Relaxed structures: Sc2Ni2Si

In Sc2Ni2Si, every Sc atom was replaced by Ti, Y or Zr. Each began in the structure of Sc2Ni2Si, and the atoms and the lattice relaxed within its symmetry.

Ti2Ni2Si (Immm), relaxed in PBEsol:
{"group": "Immm", "cell": {"a": 3.766, "b": 4.759, "c": 7.375}, "sites": [["Ni", "4g", 0, 0.262, 0], ["Si", "2b", 0, 0.5, 0.5], ["Ti", "4i", 0, 0, 0.2984]]}

Zr2Ni2Si (Immm), relaxed in PBEsol:
{"group": "Immm", "cell": {"a": 3.831, "b": 4.972, "c": 7.95}, "sites": [["Ni", "4g", 0, 0.261, 0], ["Si", "2b", 0, 0.5, 0.5], ["Zr", "4i", 0, 0, 0.2979]]}

Y2Ni2Si (Immm), held on the lattice of Sc2Ni2Si, relaxed in r2SCAN:
{"group": "Immm", "cell": {"a": 3.909, "b": 4.971, "c": 7.857}, "sites": [["Ni", "4g", 0, 0.2571, 0], ["Si", "2b", 0, 0.5, 0.5], ["Y", "4i", 0, 0, 0.3002]]}

Y2Ni2Si (Immm), held on the lattice of Sc2Ni2Si, relaxed in PBEsol:
{"group": "Immm", "cell": {"a": 3.89, "b": 4.952, "c": 7.78}, "sites": [["Ni", "4g", 0, 0.2585, 0], ["Si", "2b", 0, 0.5, 0.5], ["Y", "4i", 0, 0, 0.2996]]}
